Relaxed structures: Mn3Fe2Ni2

In Mn3Fe2Ni2 at 15 GPa, every Mn atom was replaced by Cr, Co, Re or Pt. Each began in the structure of Mn3Fe2Ni2, and the atoms and the lattice relaxed at 15 GPa within its symmetry.

Cr3Fe2Ni2 (Imm2), at 15 GPa, spin-polarized, relaxed in PBEsol (doubtful):
{"group": "Imm2", "cell": {"a": 2.348, "b": 3.551, "c": 17.006}, "sites": [["Cr", "2a", 0, 0, 0.574], ["Cr", "2a", 0, 0, 0.8545], ["Cr", "2a", 0, 0, 0.9989], ["Fe", "2a", 0, 0, 0.284], ["Fe", "2a", 0, 0, 0.7162], ["Ni", "2a", 0, 0, 0.1454], ["Ni", "2a", 0, 0, 0.4269]]}

Co3Fe2Ni2 (Imm2), at 15 GPa, spin-polarized, relaxed in PBEsol:
{"group": "Imm2", "cell": {"a": 2.392, "b": 3.406, "c": 16.85}, "sites": [["Co", "2a", 0, 0, 0.0005], ["Co", "2a", 0, 0, 0.5707], ["Co", "2a", 0, 0, 0.8561], ["Fe", "2a", 0, 0, 0.2864], ["Fe", "2a", 0, 0, 0.7152], ["Ni", "2a", 0, 0, 0.143], ["Ni", "2a", 0, 0, 0.4281]]}

Re3Fe2Ni2 (Imm2), at 15 GPa, spin-polarized, relaxed in PBEsol:
{"group": "Imm2", "cell": {"a": 2.543, "b": 3.65, "c": 17.714}, "sites": [["Fe", "2a", 0, 0, 0.2843], ["Fe", "2a", 0, 0, 0.7142], ["Ni", "2a", 0, 0, 0.1502], ["Ni", "2a", 0, 0, 0.4243], ["Re", "2a", 0, 0, 0.578], ["Re", "2a", 0, 0, 0.8517], ["Re", "2a", 0, 0, 0.9972]]}

Pt3Fe2Ni2 (Imm2), at 15 GPa, spin-polarized, relaxed in PBEsol:
{"group": "Imm2", "cell": {"a": 2.633, "b": 3.476, "c": 18.557}, "sites": [["Fe", "2a", 0, 0, 0.2817], ["Fe", "2a", 0, 0, 0.7133], ["Ni", "2a", 0, 0, 0.1523], ["Ni", "2a", 0, 0, 0.4249], ["Pt", "2a", 0, 0, 0.5798], ["Pt", "2a", 0, 0, 0.8516], ["Pt", "2a", 0, 0, 0.9964]]}
